Relaxed structures: Sb2Se2Te

In Sb2Se2Te, a fraction x of the Se atoms was replaced by S. Every composition used one cell of 10 atoms with 4 of these sites, and the atoms and the lattice relaxed.

Sb2Se2Te (C2/m), relaxed in PBE+D3(BJ) (our DFT code):
{"group": "C2/m", "cell": {"a": 7.124, "b": 4.111, "c": 9.83, "beta": 103.9}, "sites": [["Sb", "4i", 0.0957, 0.5, 0.7854], ["Se", "4i", 0.2099, 0, 0.6267], ["Te", "2a", 0, 0, 0]]}

Sb2Se2Te (C2/m), relaxed in r2SCAN+rVV10 (our DFT code):
{"group": "C2/m", "cell": {"a": 7.133, "b": 4.116, "c": 10.127, "beta": 103.54}, "sites": [["Sb", "4i", 0.0971, 0.5, 0.7907], ["Se", "4i", 0.2134, 0, 0.6385], ["Te", "2a", 0, 0, 0]]}

Sb2Se2Te (C2/m), relaxed in LDA (CP2K):
{"group": "C2/m", "cell": {"a": 7.113, "b": 4.106, "c": 9.645, "beta": 104.15}, "sites": [["Sb", "4i", 0.0948, 0.5, 0.7822], ["Se", "4i", 0.208, 0, 0.6207], ["Te", "2a", 0, 0, 0]]}

Sb4Se3STe2 (Pm), relaxed in r2SCAN+rVV10 (our DFT code):
{"group": "Pm", "cell": {"a": 7.163, "b": 4.085, "c": 10.102, "beta": 103.31}, "sites": [["S", "1a", 0.2307, 0, 0.655], ["Sb", "1a", 0.3856, 0, 0.1946], ["Sb", "1a", 0.5847, 0, 0.7687], ["Sb", "1b", 0.1179, 0.5, 0.8034], ["Sb", "1b", 0.9094, 0.5, 0.2271], ["Se", "1a", 0.7907, 0, 0.3684], ["Se", "1b", 0.2768, 0.5, 0.3605], ["Se", "1b", 0.7039, 0.5, 0.6274], ["Te", "1a", 0.9989, 0, 0.9976], ["Te", "1b", 0.5015, 0.5, 0.9974]]}

Sb2SeSTe (P2/m), relaxed in r2SCAN+rVV10 (our DFT code):
{"group": "P2/m", "cell": {"a": 7.044, "b": 4.072, "c": 10.017, "beta": 103.12}, "sites": [["S", "2n", 0.2802, 0.5, 0.3496], ["Sb", "2m", 0.3988, 0, 0.212], ["Sb", "2n", 0.0934, 0.5, 0.7849], ["Se", "2m", 0.2142, 0, 0.6307], ["Te", "1a", 0, 0, 0], ["Te", "1e", 0.5, 0.5, 0]]}

Sb2SeSTe (P2/m), relaxed in LDA (CP2K):
{"group": "P2/m", "cell": {"a": 7.023, "b": 4.056, "c": 9.535, "beta": 103.84}, "sites": [["S", "2n", 0.2872, 0.5, 0.3696], ["Sb", "2m", 0.4017, 0, 0.2218], ["Sb", "2n", 0.0912, 0.5, 0.7768], ["Se", "2m", 0.2082, 0, 0.613], ["Te", "1a", 0, 0, 0], ["Te", "1e", 0.5, 0.5, 0]]}

Sb4SeS3Te2 (Pm), relaxed in PBE+D3(BJ) (our DFT code):
{"group": "Pm", "cell": {"a": 7.016, "b": 4.037, "c": 9.708, "beta": 103.76}, "sites": [["S", "1a", 0.2055, 0, 0.6311], ["S", "1a", 0.7819, 0, 0.3617], ["S", "1b", 0.7191, 0.5, 0.6355], ["Sb", "1a", 0.416, 0, 0.2298], ["Sb", "1a", 0.6029, 0, 0.7863], ["Sb", "1b", 0.0876, 0.5, 0.7675], ["Sb", "1b", 0.895, 0.5, 0.2096], ["Se", "1b", 0.2948, 0.5, 0.3846], ["Te", "1a", 0.0017, 0, 0.9977], ["Te", "1b", 0.4955, 0.5, 0.9962]]}

Sb4SeS3Te2 (Pm), relaxed in r2SCAN+rVV10 (our DFT code):
{"group": "Pm", "cell": {"a": 7.19, "b": 4.02, "c": 9.991, "beta": 103.48}, "sites": [["S", "1a", 0.1934, 0, 0.6306], ["S", "1a", 0.7639, 0, 0.3488], ["S", "1b", 0.7391, 0.5, 0.6495], ["Sb", "1a", 0.414, 0, 0.2385], ["Sb", "1a", 0.627, 0, 0.8025], ["Sb", "1b", 0.0901, 0.5, 0.7584], ["Sb", "1b", 0.8748, 0.5, 0.195], ["Se", "1b", 0.2985, 0.5, 0.3813], ["Te", "1a", 0.9993, 0, 0.998], ["Te", "1b", 0.4999, 0.5, 0.9974]]}

Sb2S2Te (C2/m), relaxed in PBE+D3(BJ) (our DFT code):
{"group": "C2/m", "cell": {"a": 6.952, "b": 4.018, "c": 9.65, "beta": 103.79}, "sites": [["S", "4i", 0.2113, 0, 0.6315], ["Sb", "4i", 0.0925, 0.5, 0.7765], ["Te", "2a", 0, 0, 0]]}

Sb2S2Te (C2/m), relaxed in r2SCAN+rVV10 (our DFT code):
{"group": "C2/m", "cell": {"a": 6.973, "b": 4.026, "c": 9.881, "beta": 103.57}, "sites": [["S", "4i", 0.214, 0, 0.6408], ["Sb", "4i", 0.0937, 0.5, 0.7811], ["Te", "2a", 0, 0, 0]]}

Sb2S2Te (C2/m), relaxed in LDA (CP2K):
{"group": "C2/m", "cell": {"a": 6.948, "b": 4.01, "c": 9.376, "beta": 104.21}, "sites": [["S", "4i", 0.2078, 0, 0.6201], ["Sb", "4i", 0.0912, 0.5, 0.7712], ["Te", "2a", 0, 0, 0]]}
